Relaxed structures: TaSe2

In TaSe2, one Se atom in 16 (site 2 of 4) was replaced by S, Cl or Sb. All runs used one cell of 24 atoms, in which the atoms and the lattice relaxed.

S substituting for Se (site 2 of 4) in TaSe2 (R3m), 1 in 16, relaxed in r2SCAN+D3(BJ):
{"group": "R3m", "cell": {"a": 6.921, "c": 37.662}, "sites": [["S", "3a", 0, 0, 0.5423], ["Se", "3a", 0, 0, 0.2894], ["Se", "3a", 0, 0, 0.4544], ["Se", "3a", 0, 0, 0.7099], ["Se", "9b", 0.0008, 0.5004, 0.2892], ["Se", "9b", 0.0009, 0.5005, 0.7097], ["Se", "9b", 0.1679, 0.3358, 0.7913], ["Se", "9b", 0.1682, 0.3364, 0.8775], ["Ta", "3a", 0, 0, 0.8345], ["Ta", "3a", 0, 0, 0.9991], ["Ta", "9b", 0.0002, 0.5001, 0.9996], ["Ta", "9b", 0.1763, 0.3526, 0.1679]]}

S substituting for Se (site 2 of 4) in TaSe2 (R3m), 1 in 16, relaxed in rVV10:
{"group": "R3m", "cell": {"a": 7.015, "c": 37.986}, "sites": [["S", "3a", 0, 0, 0.9576], ["Se", "3a", 0, 0, 0.0459], ["Se", "3a", 0, 0, 0.2111], ["Se", "3a", 0, 0, 0.7895], ["Se", "9b", 0.0024, 0.5012, 0.0425], ["Se", "9b", 0.0027, 0.5013, 0.9553], ["Se", "9b", 0.1671, 0.3343, 0.5447], ["Se", "9b", 0.1672, 0.3344, 0.1231], ["Ta", "3a", 0, 0, 0.501], ["Ta", "3a", 0, 0, 0.6655], ["Ta", "9b", 0.0176, 0.5088, 0.6654], ["Ta", "9b", 0.1668, 0.3335, 0.8337]]}

S substituting for Se (site 2 of 4) in TaSe2 (R3m), 1 in 16, relaxed in HSE06+D3(BJ):
{"group": "R3m", "cell": {"a": 6.799, "c": 36.003}, "sites": [["S", "3a", 0, 0, 0.0448], ["Se", "3a", 0, 0, 0.2121], ["Se", "3a", 0, 0, 0.7869], ["Se", "3a", 0, 0, 0.9524], ["Se", "9b", 0.0011, 0.5006, 0.7867], ["Se", "9b", 0.0014, 0.5007, 0.212], ["Se", "9b", 0.168, 0.3361, 0.2894], ["Se", "9b", 0.1683, 0.3367, 0.3795], ["Ta", "3a", 0, 0, 0.3346], ["Ta", "3a", 0, 0, 0.4989], ["Ta", "9b", 0.0004, 0.5002, 0.4995], ["Ta", "9b", 0.1766, 0.3533, 0.668]]}

Cl substituting for Se (site 2 of 4) in TaSe2 (R3m), 1 in 16, relaxed in r2SCAN+D3(BJ):
{"group": "R3m", "cell": {"a": 6.901, "c": 38.129}, "sites": [["Cl", "3a", 0, 0, 0.5404], ["Se", "3a", 0, 0, 0.2903], ["Se", "3a", 0, 0, 0.459], ["Se", "3a", 0, 0, 0.7099], ["Se", "9b", 0.0004, 0.5002, 0.2903], ["Se", "9b", 0.0011, 0.5005, 0.4561], ["Se", "9b", 0.0023, 0.5012, 0.5442], ["Se", "9b", 0.1667, 0.3333, 0.0433], ["Ta", "3a", 0, 0, 0.8336], ["Ta", "3a", 0, 0, 0], ["Ta", "9b", 0.0006, 0.5003, 0.0001], ["Ta", "9b", 0.0183, 0.5092, 0.8333]]}

Cl substituting for Se (site 2 of 4) in TaSe2 (R3m), 1 in 16, relaxed in rVV10:
{"group": "R3m", "cell": {"a": 6.992, "c": 38.441}, "sites": [["Cl", "3a", 0, 0, 0.5408], ["Se", "3a", 0, 0, 0.2896], ["Se", "3a", 0, 0, 0.4588], ["Se", "3a", 0, 0, 0.7104], ["Se", "9b", 0.0005, 0.5003, 0.2896], ["Se", "9b", 0.0012, 0.5006, 0.4556], ["Se", "9b", 0.0025, 0.5012, 0.545], ["Se", "9b", 0.1667, 0.3334, 0.0438], ["Ta", "3a", 0, 0, 0.8337], ["Ta", "3a", 0, 0, 0.9998], ["Ta", "9b", 0.0007, 0.5004, 0], ["Ta", "9b", 0.0195, 0.5097, 0.8334]]}

Cl substituting for Se (site 2 of 4) in TaSe2 (R3m), 1 in 16, relaxed in HSE06+D3(BJ):
{"group": "R3m", "cell": {"a": 6.772, "c": 36.515}, "sites": [["Cl", "3a", 0, 0, 0.5418], ["Se", "3a", 0, 0, 0.2879], ["Se", "3a", 0, 0, 0.4568], ["Se", "3a", 0, 0, 0.7121], ["Se", "9b", 0.0001, 0.5, 0.7123], ["Se", "9b", 0.0006, 0.5003, 0.2879], ["Se", "9b", 0.0014, 0.5007, 0.4542], ["Se", "9b", 0.0018, 0.5009, 0.5465], ["Ta", "3a", 0, 0, 0.8339], ["Ta", "3a", 0, 0, 0.9998], ["Ta", "9b", 0.0008, 0.5004, 0.0001], ["Ta", "9b", 0.017, 0.5085, 0.8334]]}

Sb substituting for Se (site 2 of 4) in TaSe2 (R3m), 1 in 16, relaxed in r2SCAN+D3(BJ):
{"group": "R3m", "cell": {"a": 6.933, "c": 38.077}, "sites": [["Sb", "3a", 0, 0, 0.0525], ["Se", "3a", 0, 0, 0.2097], ["Se", "3a", 0, 0, 0.7901], ["Se", "3a", 0, 0, 0.9551], ["Se", "9b", 0.0001, 0.5, 0.2097], ["Se", "9b", 0.001, 0.5005, 0.7902], ["Se", "9b", 0.1671, 0.3342, 0.3757], ["Se", "9b", 0.168, 0.3359, 0.2899], ["Ta", "3a", 0, 0, 0.333], ["Ta", "3a", 0, 0, 0.5002], ["Ta", "9b", 0.1668, 0.3336, 0.8332], ["Ta", "9b", 0.1723, 0.3446, 0.6661]]}

Sb substituting for Se (site 2 of 4) in TaSe2 (R3m), 1 in 16, relaxed in rVV10:
{"group": "R3m", "cell": {"a": 7.021, "c": 38.613}, "sites": [["Sb", "3a", 0, 0, 0.0528], ["Se", "3a", 0, 0, 0.2103], ["Se", "3a", 0, 0, 0.79], ["Se", "3a", 0, 0, 0.9543], ["Se", "9b", 0.0002, 0.5001, 0.7902], ["Se", "9b", 0.1668, 0.3336, 0.5437], ["Se", "9b", 0.1671, 0.3342, 0.3759], ["Se", "9b", 0.168, 0.336, 0.2893], ["Ta", "3a", 0, 0, 0.3329], ["Ta", "3a", 0, 0, 0.5007], ["Ta", "9b", 0.1669, 0.3338, 0.8334], ["Ta", "9b", 0.1723, 0.3446, 0.6656]]}

Sb substituting for Se (site 2 of 4) in TaSe2 (R3m), 1 in 16, relaxed in r2SCAN+rVV10:
{"group": "R3m", "cell": {"a": 6.941, "c": 38.23}, "sites": [["Sb", "3a", 0, 0, 0.5523], ["Se", "3a", 0, 0, 0.2902], ["Se", "3a", 0, 0, 0.4553], ["Se", "3a", 0, 0, 0.7096], ["Se", "9b", 0, 0.5, 0.7096], ["Se", "9b", 0.0009, 0.5004, 0.2903], ["Se", "9b", 0.1671, 0.3342, 0.8756], ["Se", "9b", 0.1679, 0.3359, 0.79], ["Ta", "3a", 0, 0, 0.0002], ["Ta", "3a", 0, 0, 0.833], ["Ta", "9b", 0.1668, 0.3337, 0.3332], ["Ta", "9b", 0.1723, 0.3445, 0.1661]]}

Sb substituting for Se (site 2 of 4) in TaSe2 (R3m), 1 in 16, relaxed in HSE06+D3(BJ):
{"group": "R3m", "cell": {"a": 6.783, "c": 36.397}, "sites": [["Sb", "3a", 0, 0, 0.0554], ["Se", "3a", 0, 0, 0.2121], ["Se", "3a", 0, 0, 0.7874], ["Se", "3a", 0, 0, 0.9529], ["Se", "9b", 0.0004, 0.5002, 0.212], ["Se", "9b", 0.0022, 0.5011, 0.7873], ["Se", "9b", 0.1671, 0.3342, 0.3783], ["Se", "9b", 0.1683, 0.3365, 0.288], ["Ta", "3a", 0, 0, 0.3333], ["Ta", "3a", 0, 0, 0.4999], ["Ta", "9b", 0.1669, 0.3339, 0.8329], ["Ta", "9b", 0.1725, 0.345, 0.6663]]}
